Relaxed structures: Cs2RbK2CuSb2

In Cs2RbK2CuSb2, one Rb atom in 4 was replaced by Sr or Ba. All runs used one cell of 32 atoms, in which the atoms and the lattice relaxed.

Cs2RbK2CuSb2 (R-3m), relaxed in PBEsol (VASP):
{"group": "R-3m", "cell": {"a": 6.119, "c": 28.135}, "sites": [["Cs", "6c", 0, 0, 0.1406], ["Cu", "3b", 0, 0, 0.5], ["K", "6c", 0, 0, 0.2853], ["Rb", "3a", 0, 0, 0], ["Sb", "6c", 0, 0, 0.4113]]}

Cs2RbK2CuSb2 (R-3m), relaxed in vdW-DF3-opt2 (Quantum ESPRESSO):
{"group": "R-3m", "cell": {"a": 6.098, "c": 28.093}, "sites": [["Cs", "6c", 0, 0, 0.1409], ["Cu", "3b", 0, 0, 0.5], ["K", "6c", 0, 0, 0.2851], ["Rb", "3a", 0, 0, 0], ["Sb", "6c", 0, 0, 0.4105]]}

Sr substituting for Rb in Cs2RbK2CuSb2 (R-3m), 1 in 4, spin-polarized, relaxed in r2SCAN (VASP) (doubtful: the result may have an error that comes from the set-up or the analysis):
32
Lattice="0 7.2924 9.4607 -6.2113 -3.6858 9.4907 6.2113 -3.6858 9.4907" pbc="T T T"
Cs 0 0.206 4.149
Sb -2.965 -1.638 7.082
Sb 2.965 -1.638 7.082
Sb 0 3.719 7.423
K 0 0.098 8.173
Rb 0 -3.432 9.438
Sr 0 6.04 9.905
K -3.365 -1.894 10.679
K 3.365 -1.894 10.679
K 0 2.874 10.99
Sb 0 -0.423 11.769
Cs -3.102 1.862 13.448
Cs 3.102 1.862 13.448
Cs 0 -3.834 13.567
Cu -3.205 -5.452 14.084
Cu 3.204 -5.452 14.084
Cu 0 -0.01 14.237
Cs 0 3.769 14.845
Cs -3.032 -1.743 14.854
Cs 3.032 -1.743 14.854
Sb 0 0.105 16.737
K -3.007 1.988 17.469
K 3.007 1.988 17.469
K 0 -4.329 17.892
Rb -2.808 -1.758 18.759
Rb 2.808 -1.758 18.759
K 0 0.139 20.363
Sb -3.32 1.692 21.045
Sb 3.32 1.692 21.045
Sb 0 -3.436 21.387
Cu 0 -3.531 23.891
Cs 0 -0.002 24.745

Sr substituting for Rb in Cs2RbK2CuSb2 (R-3m), 1 in 4, spin-polarized, relaxed in PBEsol (VASP) (doubtful: the result may have an error that comes from the set-up or the analysis):
32
Lattice="0 7.1595 9.3894 -6.1236 -3.5997 9.4046 6.1236 -3.5997 9.4046" pbc="T T T"
Cs 0 0.164 4.109
Sb -2.944 -1.641 7.038
Sb 2.944 -1.641 7.038
Sb 0 3.689 7.381
K 0 0.111 8.088
Rb 0 -3.365 9.378
Sr 0 6.091 9.77
K -3.282 -1.813 10.613
K 3.282 -1.813 10.613
K 0 2.924 10.928
Sb 0 -0.364 11.661
Cs -3.062 1.823 13.303
Cs 3.062 1.823 13.303
Cs 0 -3.729 13.408
Cu 0 -0.019 14.128
Cs -3.005 -1.72 14.751
Cs 3.005 -1.72 14.751
Cs 0 3.674 14.767
Sb 0 0.026 16.62
K -2.944 1.934 17.3
K 2.944 1.934 17.3
K 0 -4.053 17.651
Rb -2.835 -1.685 18.624
Rb 2.835 -1.685 18.624
K 0 0.142 20.212
Sb -3.289 1.716 20.856
Sb 3.289 1.716 20.856
Sb 0 -3.399 21.19
Cu -3.152 1.812 23.348
Cu 3.152 1.812 23.348
Cu 0 -3.448 23.686
Cs 0 0.019 24.492

Ba substituting for Rb in Cs2RbK2CuSb2 (R-3m), 1 in 4, relaxed in r2SCAN (VASP):
{"group": "R-3m", "cell": {"a": 12.426, "c": 28.222}, "sites": [["Ba", "3a", 0, 0, 0], ["Cs", "6c", 0, 0, 0.1454], ["Cs", "18h", 0.0003, 0.5001, 0.1409], ["Cu", "3b", 0, 0, 0.5], ["Cu", "9d", 0, 0.5, 0.5], ["K", "6c", 0, 0, 0.2864], ["K", "18h", 0.0074, 0.5037, 0.2847], ["Rb", "9e", 0, 0.5, 0], ["Sb", "6c", 0, 0, 0.4113], ["Sb", "18h", 0.0116, 0.5058, 0.5895]]}

Ba substituting for Rb in Cs2RbK2CuSb2 (R-3m), 1 in 4, relaxed in PBEsol (VASP):
{"group": "R-3m", "cell": {"a": 12.24, "c": 27.951}, "sites": [["Ba", "3a", 0, 0, 0], ["Cs", "6c", 0, 0, 0.1441], ["Cs", "18h", 0.0001, 0.5001, 0.1402], ["Cu", "3b", 0, 0, 0.5], ["Cu", "9d", 0, 0.5, 0.5], ["K", "6c", 0, 0, 0.2856], ["K", "18h", 0.0073, 0.5036, 0.2841], ["Rb", "9e", 0, 0.5, 0], ["Sb", "6c", 0, 0, 0.411], ["Sb", "18h", 0.0121, 0.506, 0.5899]]}

Ba substituting for Rb in Cs2RbK2CuSb2 (R-3m), 1 in 4, relaxed in vdW-DF3-opt2 (Quantum ESPRESSO):
{"group": "R-3m", "cell": {"a": 12.206, "c": 27.934}, "sites": [["Ba", "3a", 0, 0, 0], ["Cs", "6c", 0, 0, 0.1446], ["Cs", "18h", 0.0003, 0.5002, 0.1403], ["Cu", "3b", 0, 0, 0.5], ["Cu", "9d", 0, 0.5, 0.5], ["K", "6c", 0, 0, 0.2852], ["K", "18h", 0.0074, 0.5037, 0.2836], ["Rb", "9e", 0, 0.5, 0], ["Sb", "6c", 0, 0, 0.4102], ["Sb", "18h", 0.011, 0.5055, 0.5907]]}
